Relaxed structures: Mo2SSeTe2

One point defect at a time was put into Mo2SSeTe2: S-on-Mo antisite (next to 1 S, 1 Se and 4 Te); Te vacancy (site 1 of 2); Cu interstitial. The perfect cell has 36 atoms. Its lattice was held, and the atoms relaxed.

Mo2SSeTe2 (Pm), relaxed in r2SCAN+rVV10:
{"group": "Pm", "cell": {"a": 5.847, "b": 3.394, "c": 7.206, "beta": 108.34}, "sites": [["Mo", "1a", 0.3474, 0, 0.0031], ["Mo", "1b", 0.8224, 0.5, 0.0049], ["S", "1a", 0.7534, 0, 0.222], ["Se", "1a", 0.577, 0, 0.7597], ["Te", "1b", 0.0614, 0.5, 0.737], ["Te", "1b", 0.271, 0.5, 0.2714]]}

Mo2SSeTe2 (Pm), relaxed in rVV10:
{"group": "Pm", "cell": {"a": 5.934, "b": 3.449, "c": 7.208, "beta": 108.64}, "sites": [["Mo", "1a", 0.3477, 0, 0.0032], ["Mo", "1b", 0.8223, 0.5, 0.0055], ["S", "1a", 0.7546, 0, 0.2253], ["Se", "1a", 0.5756, 0, 0.7553], ["Te", "1b", 0.0591, 0.5, 0.7323], ["Te", "1b", 0.2733, 0.5, 0.2764]]}

A neutral S-on-Mo antisite (next to 1 S, 1 Se and 4 Te) in Mo2SSeTe2 (Pm), 36-atom cell, spin-polarized, relaxed in r2SCAN+rVV10:
36
Lattice="5.8456 6.7875 -0.1366 2.1074 -6.7875 -6.8907 -3.7382 6.7875 -6.754" pbc="T T T"
Se 0.199 -0.085 -11.993
Se 0.325 3.364 -12.027
Te 3.259 5.068 -11.918
Te 1.129 -1.722 -8.731
Te 1.135 1.686 -8.749
Te 1.163 5.081 -8.695
Te 1.196 8.495 -8.748
S 4.071 3.342 -8.472
S 4.073 6.765 -8.462
S 4.025 -0.023 -8.448
S -1.79 3.406 -8.322
S -1.998 6.699 -8.347
Mo 5.931 -0.007 -6.986
Mo 5.962 3.356 -7
Mo 3.238 5.032 -6.974
Mo 3.254 8.486 -6.965
Mo 3.066 -5.128 -6.934
Mo 3.167 -1.717 -6.939
Mo 0.132 -0.025 -6.875
Mo 3.181 1.68 -6.948
Mo 0.126 3.366 -6.876
S -0.356 7.607 -6.855
Mo 0.093 10.191 -6.855
Mo -2.771 5.018 -6.808
Se 4.074 -0.016 -5.281
Se 4.109 3.362 -5.286
Se 4.121 6.758 -5.313
Te 7.015 1.681 -5.162
Se -1.723 3.395 -5.158
Te 1.21 -1.714 -5.063
Te 1.223 1.686 -5.063
Te 1.242 5.088 -5.144
Te 1.306 8.491 -5.054
Te 4.782 5.074 -1.983
Te 4.81 8.46 -1.991
S 1.888 3.368 -1.554

A neutral S-on-Mo antisite (next to 1 S, 1 Se and 4 Te) in Mo2SSeTe2 (Pm), 36-atom cell, spin-polarized, relaxed in rVV10:
36
Lattice="5.9322 6.8979 -0.1399 2.1427 -6.8979 -6.8821 -3.7896 6.8979 -6.7422" pbc="T T T"
Se 0.337 3.416 -11.976
Se 0.199 -0.097 -11.949
Te 3.304 5.146 -11.857
Te 1.15 -1.754 -8.756
Te 1.155 1.704 -8.773
Te 1.234 8.647 -8.775
Te 1.179 5.177 -8.706
S 4.088 -0.028 -8.458
S 4.136 3.391 -8.484
S 4.138 6.873 -8.475
S -1.797 3.479 -8.332
Mo 6.019 -0.01 -6.976
Mo 6.054 3.409 -6.995
Mo 3.29 5.108 -6.973
Mo 3.323 8.641 -6.968
Mo 3.111 -5.218 -6.931
Mo 3.218 -1.749 -6.933
Mo 0.137 -0.031 -6.869
Mo 3.233 1.703 -6.944
Mo 0.15 3.425 -6.87
Mo -2.826 5.106 -6.804
S -0.36 7.76 -6.846
Mo 0.101 10.361 -6.845
Se 4.172 3.413 -5.254
Se 4.184 6.868 -5.284
Se 4.134 -0.019 -5.244
Te 7.123 1.709 -5.125
Se -1.733 3.466 -5.125
Te 1.282 5.158 -5.083
Te 1.232 -1.745 -5.023
Te 1.246 1.707 -5.027
Te 1.352 8.627 -5.027
Te 4.833 5.156 -2.024
Te 4.875 8.596 -2.026
S 1.737 -0.101 -1.62
S 1.915 3.42 -1.573

A neutral Te vacancy (site 1 of 2) in Mo2SSeTe2 (Pm), 36-atom cell, relaxed in r2SCAN+rVV10:
35
Lattice="5.8456 6.7875 -0.1366 2.1074 -6.7875 -6.8907 -3.7382 6.7875 -6.754" pbc="T T T"
Se 0.408 0.02 -12.095
Se 0.445 3.313 -12.074
Te 3.311 4.946 -11.981
Te 1.109 8.482 -8.874
Te 1.092 -1.687 -8.673
Te 1.104 1.707 -8.681
Te 1.067 5.101 -8.723
S 4.016 6.832 -8.454
S 4.017 0.004 -8.408
S 4.005 3.402 -8.412
S -1.823 3.352 -8.324
S -1.8 6.754 -8.34
Mo 3.197 -5.103 -6.983
Mo 5.937 -0.032 -6.97
Mo 5.925 3.391 -6.964
Mo 3.038 8.49 -7.002
Mo 3.181 -1.712 -6.92
Mo 3.148 1.705 -6.897
Mo 3.125 5.145 -6.948
Mo 0.132 6.903 -6.942
Mo 0.146 10.058 -6.94
Mo 0.063 0.032 -6.822
Mo 0.063 3.405 -6.834
Mo -2.694 5.047 -6.829
Se 4.086 -0.016 -5.26
Se 4.052 3.441 -5.275
Se 3.972 6.866 -5.294
Te 7.091 1.668 -5.21
Se -1.86 3.338 -5.164
Te 1.161 5.239 -5.086
Te 1.198 -1.697 -5.046
Te 1.176 1.732 -5.022
Te 4.816 5.072 -1.975
Te 4.819 8.475 -1.944
S 1.946 3.412 -1.578

A neutral Te vacancy (site 1 of 2) in Mo2SSeTe2 (Pm), 36-atom cell, relaxed in rVV10:
35
Lattice="5.9322 6.8979 -0.1399 2.1427 -6.8979 -6.8821 -3.7896 6.8979 -6.7422" pbc="T T T"
Se 0.424 0.022 -12.043
Se 0.461 3.367 -12.026
Te 3.369 5.024 -11.93
Te 1.128 8.619 -8.898
Te 1.109 -1.715 -8.697
Te 1.123 1.736 -8.706
Te 1.084 5.184 -8.742
S 4.078 6.943 -8.466
S 4.082 0.004 -8.424
S 4.068 3.459 -8.427
S -1.846 3.408 -8.33
S -1.821 6.863 -8.344
Mo 3.254 -5.185 -6.978
Mo 6.028 -0.034 -6.963
Mo 6.014 3.447 -6.959
Mo 3.086 8.628 -6.995
Mo 3.234 -1.742 -6.918
Mo 3.201 1.732 -6.895
Mo 3.176 5.23 -6.944
Mo 0.14 7.018 -6.929
Mo 0.154 10.219 -6.929
Mo 0.066 0.033 -6.814
Mo 0.066 3.46 -6.822
Mo -2.728 5.129 -6.816
Se 4.03 6.98 -5.257
Se 4.147 -0.017 -5.229
Te 7.202 1.695 -5.177
Se 4.113 3.497 -5.243
Se -1.887 3.39 -5.122
Te 1.221 -1.725 -5.009
Te 1.201 1.759 -4.984
Te 1.184 5.326 -5.045
Te 4.888 5.155 -2.006
Te 4.891 8.613 -1.977
S 1.977 3.466 -1.598

A neutral Cu interstitial in Mo2SSeTe2 (Pm), 36-atom cell, relaxed in r2SCAN+rVV10:
37
Lattice="5.8456 6.7875 -0.1366 2.1074 -6.7875 -6.8907 -3.7382 6.7875 -6.754" pbc="T T T"
Se 0.343 -0.055 -12.017
Se 0.354 3.344 -11.988
Te 3.325 5.046 -11.949
Te 1.123 -1.736 -8.667
Te 1.124 1.658 -8.696
Te 1.128 5.046 -8.674
Te 1.124 8.432 -8.676
S 4.037 -0.021 -8.433
S 4.014 3.342 -8.434
S 4.015 6.739 -8.436
S -1.764 3.286 -8.281
S -1.764 6.799 -8.278
Mo 5.929 -0.017 -6.964
Mo 5.905 3.307 -6.986
Mo 3.17 -5.118 -6.907
Mo 3.255 -1.743 -6.93
Mo 3.177 1.652 -6.91
Mo 3.198 5.044 -6.911
Mo 3.177 8.419 -6.901
Mo 0.053 0 -6.845
Mo 0.115 3.348 -6.815
Mo -2.66 5.044 -6.799
Mo 0.112 6.743 -6.809
Mo 0.074 10.105 -6.815
Te 1.216 -1.741 -5.181
Se 4.1 -0.038 -5.243
Te 7.053 1.652 -5.163
Se 4.088 3.34 -5.249
Se 4.088 6.74 -5.24
Se -1.758 3.36 -5.125
Te 1.212 1.651 -5.026
Te 1.228 5.044 -5.022
Te 1.22 8.439 -5.011
Cu 1.257 -1.744 -2.744
Te 4.721 5.038 -1.948
Te 4.856 8.439 -1.95
S 1.93 3.331 -1.544

A neutral Cu interstitial in Mo2SSeTe2 (Pm), 36-atom cell, relaxed in rVV10:
37
Lattice="5.9322 6.8979 -0.1399 2.1427 -6.8979 -6.8821 -3.7896 6.8979 -6.7422" pbc="T T T"
Se 0.353 -0.051 -11.959
Se 0.363 3.407 -11.937
Te 3.381 5.131 -11.898
Te 1.144 -1.764 -8.695
Te 1.14 1.693 -8.727
Te 1.14 5.132 -8.686
Te 1.141 8.566 -8.692
S 4.109 -0.014 -8.458
S 4.07 3.397 -8.46
S 4.065 6.852 -8.455
S -1.783 3.329 -8.275
S -1.779 6.919 -8.27
Mo 6.02 -0.012 -6.957
Mo 5.985 3.346 -6.998
Mo 3.221 -5.194 -6.895
Mo 3.33 -1.767 -6.942
Mo 0.045 0.014 -6.851
Mo 3.227 1.679 -6.915
Mo 3.251 5.125 -6.909
Mo 3.222 8.551 -6.887
Mo 0.124 3.4 -6.797
Mo -2.69 5.126 -6.779
Mo 0.122 6.856 -6.784
Mo 0.078 10.26 -6.795
Te 1.24 -1.769 -5.202
Se 4.161 -0.036 -5.212
Se 4.152 3.39 -5.22
Se 4.154 6.845 -5.204
Te 7.158 1.684 -5.126
Se -1.78 3.411 -5.077
Te 1.239 1.671 -4.99
Te 1.258 5.122 -4.976
Te 1.245 8.577 -4.954
Cu 1.283 -1.773 -2.748
Te 4.782 5.114 -1.968
Te 4.936 8.569 -1.991
S 1.967 3.377 -1.57
